Relaxed structures from a DFT study of Gd on C's site in SiC (F-43m); Gd relaxed off the site

They can include metastable forms, forms that only their symmetry keeps from distorting, and reference structures, such as a clean host or a free molecule. Many lattices were held, and may come from another functional.

A supercell with the defect (31 C, 1 Gd and 32 Si atoms, charge +3), relaxed in r2SCAN:
64
Lattice="0 8.7081 0 -8.7081 0 0 0 0 8.7081" pbc="T T T"
Si -6.542 6.54 0.019
Gd -6.661 1.09 1.089
C -3.236 1.091 1.088
C -5.394 3.283 1.076
C -1.138 3.303 1.054
C -7.619 5.445 1.088
C -3.251 5.445 1.088
C -5.394 7.606 1.101
C -1.138 7.587 1.123
Si -4.264 2.189 2.187
Si -0.236 2.207 2.205
Si -6.542 4.349 2.158
Si -2.183 4.372 2.182
Si -4.298 6.476 2.204
Si -0.012 6.511 2.177
Si -2.199 8.68 2.207
Si -6.047 8.119 2.768
C -7.629 3.19 3.188
C -5.394 1.078 3.281
C -1.138 1.056 3.3
C -3.252 3.278 3.276
C -5.457 5.411 3.268
C -1.089 5.433 3.261
C -7.671 7.568 3.319
C -3.253 7.595 3.292
Si -6.542 2.16 4.347
Si -0.027 4.331 4.329
Si -0.012 0.001 4.376
Si -2.183 2.184 4.369
Si -4.344 4.356 4.353
Si -6.543 6.464 4.423
Si -2.159 6.517 4.37
Si -4.298 8.683 4.411
C -7.619 1.091 5.442
C -3.251 1.091 5.442
C -5.456 3.27 5.409
C -1.089 3.264 5.431
C -7.666 5.445 5.442
C -3.266 5.445 5.442
C -5.457 7.619 5.476
C -1.089 7.626 5.454
Si -6.542 0.021 6.538
Si -4.298 2.207 6.474
Si -0.012 2.18 6.508
Si -6.543 4.425 6.462
Si -2.159 4.372 6.515
Si -4.344 6.534 6.531
Si -2.183 8.705 6.515
Si -0.027 6.558 6.556
C -5.394 1.103 7.604
C -1.138 1.125 7.584
C -7.671 3.322 7.565
C -3.253 3.294 7.592
C -5.456 5.478 7.617
C -1.089 5.456 7.623
C -3.252 7.611 7.609
C -7.629 7.699 7.697
Si -6.048 2.77 8.117
Si -2.199 2.209 8.678
Si -4.298 4.414 8.68
Si -0.012 4.379 8.707
Si -2.183 6.518 8.703
Si -4.264 8.7 8.698
Si -0.236 8.682 8.68

A supercell with the defect (107 C, 1 Gd and 108 Si atoms, charge +3), relaxed in r2SCAN:
216
Lattice="0 13.0622 0 -13.0622 0 0 0 0 13.0622" pbc="T T T"
Si -8.707 8.705 -0.001
Si -0.004 8.708 0.003
Si -10.888 10.878 0.029
Si -6.512 10.87 0
Si -2.214 10.859 0.001
C -1.149 3.299 1.05
Gd -10.996 1.088 1.089
C -7.575 1.088 1.089
C -3.278 1.088 1.089
C -9.731 3.29 1.064
C -5.437 3.275 1.088
C -11.974 5.439 1.074
C -7.593 5.471 1.092
C -3.278 5.458 1.081
C -9.798 7.62 1.089
C -5.435 7.62 1.089
C -1.088 7.62 1.089
C -11.974 9.8 1.103
C -7.593 9.768 1.086
C -3.278 9.781 1.096
C -9.731 11.949 1.113
C -1.149 11.94 1.127
C -5.437 11.964 1.089
Si -10.888 4.361 2.148
Si -8.603 2.185 2.185
Si -4.359 2.182 2.181
Si -0.239 2.198 2.198
Si -6.512 4.37 2.177
Si -2.214 4.381 2.176
Si -8.707 6.535 2.177
Si -4.356 6.536 2.179
Si -0.004 6.532 2.174
Si -10.886 8.693 2.185
Si -6.515 8.685 2.186
Si -2.184 8.697 2.182
Si -8.624 10.818 2.208
Si -4.362 10.866 2.187
Si -0.023 10.852 2.188
Si -6.494 13.048 2.192
Si -2.238 13.039 2.2
Si -10.424 12.479 2.76
C -11.972 3.175 3.176
C -1.149 1.05 3.299
C -9.731 1.064 3.29
C -5.437 1.088 3.276
C -7.603 3.277 3.277
C -3.27 3.266 3.266
C -9.803 5.424 3.252
C -5.439 5.445 3.269
C -1.089 5.432 3.253
C -11.977 7.613 3.267
C -7.619 7.609 3.27
C -3.264 7.611 3.269
C -9.79 9.772 3.282
C -5.441 9.778 3.275
C -1.099 9.783 3.277
C -7.577 11.956 3.283
C -3.292 11.955 3.285
C -12.021 11.887 3.352
Si -0.019 4.334 4.333
Si -10.887 6.522 4.349
Si -10.888 2.148 4.361
Si -6.512 2.177 4.369
Si -2.214 2.176 4.381
Si -8.711 4.356 4.355
Si -4.356 4.358 4.358
Si -6.528 6.527 4.36
Si -2.18 6.525 4.356
Si -8.694 8.684 4.374
Si -4.349 8.695 4.363
Si -0.013 8.688 4.362
Si -6.505 10.859 4.38
Si -2.189 10.873 4.367
Si -8.624 13.031 4.422
Si -4.362 13.052 4.374
Si -0.023 13.051 4.387
Si -10.892 10.782 4.457
C -11.974 1.074 5.439
C -9.803 3.252 5.425
C -5.439 3.268 5.445
C -1.089 3.253 5.433
C -11.976 5.418 5.419
C -7.623 5.439 5.439
C -3.265 5.439 5.439
C -9.801 7.608 5.446
C -5.442 7.613 5.446
C -1.094 7.609 5.444
C -7.593 1.091 5.471
C -3.278 1.081 5.458
C -11.996 9.749 5.49
C -7.616 9.785 5.454
C -3.267 9.787 5.452
C -9.79 11.957 5.468
C -5.441 11.964 5.462
C -1.099 11.963 5.456
Si -8.707 2.178 6.534
Si -4.356 2.179 6.536
Si -0.004 2.174 6.531
Si -10.887 4.349 6.522
Si -6.528 4.36 6.527
Si -2.18 4.356 6.525
Si -8.704 6.53 6.529
Si -4.351 6.531 6.531
Si -0.007 6.523 6.523
Si -6.524 8.7 6.539
Si -2.179 8.702 6.537
Si -4.349 10.876 6.544
Si -10.886 13.055 6.546
Si -2.184 13.057 6.543
Si -10.884 8.686 6.554
Si -8.694 10.865 6.556
Si -0.013 10.877 6.551
Si -6.515 13.053 6.554
C -9.798 1.088 7.62
C -5.435 1.088 7.62
C -1.088 1.088 7.62
C -11.977 3.266 7.613
C -7.619 3.27 7.61
C -3.264 3.269 7.611
C -9.801 5.446 7.608
C -5.442 5.446 7.613
C -1.094 5.444 7.609
C -11.981 7.62 7.62
C -7.622 7.62 7.62
C -3.267 7.62 7.62
C -9.801 9.793 7.631
C -5.442 9.793 7.626
C -1.094 9.795 7.63
C -11.977 11.973 7.627
C -7.619 11.969 7.63
C -3.264 11.97 7.629
Si -8.707 0 8.705
Si -0.004 0.003 8.708
Si -10.886 2.185 8.693
Si -6.515 2.186 8.685
Si -2.184 2.182 8.697
Si -8.694 4.374 8.683
Si -4.349 4.364 8.695
Si -0.013 4.362 8.688
Si -6.524 6.54 8.7
Si -2.179 6.537 8.702
Si -10.884 6.554 8.685
Si -8.704 8.71 8.71
Si -4.351 8.709 8.709
Si -0.007 8.716 8.716
Si -10.887 10.89 8.717
Si -6.528 10.88 8.713
Si -2.18 10.883 8.714
Si -4.356 13.06 8.703
C -11.996 5.49 9.75
C -11.974 1.103 9.8
C -7.593 1.085 9.768
C -3.278 1.096 9.782
C -9.79 3.282 9.772
C -5.441 3.275 9.778
C -1.099 3.277 9.784
C -7.616 5.454 9.785
C -3.267 5.452 9.788
C -9.801 7.631 9.793
C -5.442 7.626 9.794
C -1.094 7.63 9.795
C -11.976 9.821 9.821
C -7.623 9.8 9.801
C -3.265 9.8 9.8
C -9.803 11.987 9.815
C -5.439 11.971 9.794
C -1.089 11.986 9.807
Si -8.624 2.208 10.817
Si -10.892 4.458 10.782
Si -10.888 0.029 10.878
Si -6.512 0 10.87
Si -2.214 0.001 10.858
Si -4.362 2.187 10.865
Si -0.023 2.189 10.852
Si -6.505 4.38 10.859
Si -2.189 4.367 10.873
Si -4.349 6.544 10.876
Si -8.694 6.556 10.865
Si -0.013 6.552 10.877
Si -10.887 8.717 10.89
Si -6.528 8.713 10.88
Si -2.18 8.714 10.883
Si -8.711 10.884 10.884
Si -4.356 10.881 10.881
Si -0.019 10.906 10.906
C -9.731 1.113 11.949
C -1.149 1.127 11.94
C -12.021 3.352 11.888
C -5.437 1.089 11.964
C -7.577 3.283 11.956
C -3.292 3.285 11.955
C -9.79 5.467 11.957
C -5.441 5.461 11.965
C -1.099 5.456 11.963
C -11.977 7.626 11.973
C -7.619 7.63 11.969
C -3.264 7.628 11.971
C -9.803 9.815 11.987
C -5.439 9.794 11.971
C -1.089 9.807 11.986
C -7.603 11.962 11.962
C -3.27 11.973 11.973
C -11.972 12.064 12.064
Si -10.424 2.761 12.479
Si -6.494 2.192 13.048
Si -2.238 2.2 13.039
Si -8.624 4.422 13.031
Si -0.239 13.041 13.041
Si -4.362 4.374 13.052
Si -0.023 4.387 13.051
Si -10.886 6.546 13.054
Si -2.184 6.543 13.057
Si -6.515 6.554 13.053
Si -4.356 8.703 13.06
Si -8.603 13.054 13.054
Si -4.359 13.058 13.058

A supercell with the defect (31 C, 1 Gd and 32 Si atoms, charge +3), relaxed in HSE06 with r2SCAN's correction to the forces for the k-mesh:
64
Lattice="0 8.6873 0 -8.6873 0 0 0 0 8.6873" pbc="T T T"
Si -6.521 6.524 0.02
Gd -6.621 1.085 1.087
C -3.225 1.085 1.087
C -5.375 3.274 1.066
C -1.131 3.29 1.05
C -7.599 5.429 1.087
C -3.237 5.429 1.087
C -5.375 7.583 1.108
C -1.131 7.567 1.123
Si -4.252 2.181 2.179
Si -0.228 2.19 2.188
Si -6.521 4.337 2.15
Si -2.173 4.357 2.174
Si -4.281 6.457 2.196
Si -0.009 6.492 2.173
Si -2.192 8.657 2.202
Si -6.057 8.117 2.742
C -7.607 3.173 3.175
C -1.131 1.048 3.292
C -5.375 1.064 3.276
C -3.246 3.266 3.268
C -5.443 5.401 3.262
C -1.086 5.415 3.255
C -7.651 7.534 3.325
C -3.249 7.572 3.287
Si -6.521 2.152 4.336
Si -4.333 4.345 4.344
Si -0.022 4.316 4.314
Si -2.173 2.176 4.355
Si -6.532 6.443 4.416
Si -2.152 6.5 4.36
Si -4.281 8.663 4.402
Si -0.009 8.686 4.368
C -7.599 1.085 5.431
C -3.237 1.085 5.431
C -5.443 3.26 5.402
C -1.086 3.253 5.417
C -7.652 5.429 5.431
C -3.258 5.429 5.431
C -1.086 7.604 5.444
C -5.443 7.597 5.459
Si -6.532 4.418 6.441
Si -6.521 0.022 6.522
Si -4.281 2.198 6.455
Si -0.009 2.175 6.49
Si -2.152 4.361 6.498
Si -4.333 6.516 6.514
Si -0.022 6.545 6.543
Si -2.173 8.685 6.502
C -7.651 3.323 7.536
C -5.375 1.106 7.585
C -1.131 1.122 7.569
C -3.249 3.285 7.574
C -1.086 5.443 7.606
C -5.443 5.457 7.599
C -3.246 7.591 7.593
C -7.607 7.685 7.687
Si -6.057 2.744 8.115
Si -2.192 2.204 8.655
Si -4.281 4.404 8.661
Si -0.009 4.369 8.684
Si -2.173 6.504 8.683
Si -4.252 8.68 8.679
Si -0.228 8.671 8.669

A supercell with the defect (31 C, 1 Gd and 32 Si atoms, charge +3), relaxed in PBEsol with r2SCAN's correction to the forces for the k-mesh:
64
Lattice="0 8.7165 0 -8.7165 0 0 0 0 8.7165" pbc="T T T"
Si -0.008 4.381 0
Si -6.546 6.548 0.019
Gd -6.656 1.093 1.087
C -3.237 1.089 1.091
C -5.398 3.28 1.08
C -1.139 3.303 1.054
C -7.624 5.447 1.091
C -3.248 5.447 1.091
C -5.4 7.615 1.104
C -1.138 7.591 1.128
Si -4.266 2.19 2.189
Si -0.23 2.203 2.202
Si -6.545 4.35 2.159
Si -2.18 4.372 2.186
Si -4.295 6.477 2.203
Si -0.009 6.516 2.179
Si -2.2 8.687 2.209
Si -6.045 8.116 2.78
C -7.636 3.187 3.189
C -5.4 1.075 3.281
C -1.138 1.052 3.306
C -3.254 3.279 3.282
C -5.464 5.418 3.272
C -1.089 5.435 3.266
C -7.68 7.574 3.323
C -3.261 7.599 3.298
Si -6.546 2.16 4.348
Si -0.026 4.329 4.328
Si -0.009 0.001 4.381
Si -2.179 2.187 4.371
Si -4.347 4.36 4.358
Si -6.552 6.465 4.432
Si -2.158 6.522 4.374
Si -4.296 8.694 4.419
C -7.625 1.089 5.449
C -3.248 1.089 5.45
C -5.465 3.27 5.418
C -1.088 3.263 5.438
C -3.269 5.447 5.449
C -7.684 5.446 5.451
C -5.464 7.624 5.478
C -1.089 7.63 5.461
Si -6.545 0.021 6.546
Si -4.297 2.206 6.475
Si -0.008 2.18 6.515
Si -6.55 4.431 6.466
Si -2.158 4.376 6.521
Si -4.347 6.538 6.536
Si -2.18 8.711 6.524
Si -0.025 6.569 6.568
C -5.398 1.1 7.617
C -1.139 1.126 7.594
C -7.679 3.317 7.579
C -3.26 3.296 7.601
C -5.465 5.479 7.627
C -1.088 5.458 7.633
C -3.254 7.614 7.617
C -7.636 7.708 7.71
Si -6.036 2.785 8.111
Si -2.201 2.211 8.685
Si -4.297 4.421 8.69
Si -2.179 6.525 8.709
Si -4.266 8.708 8.706
Si -0.23 8.695 8.694
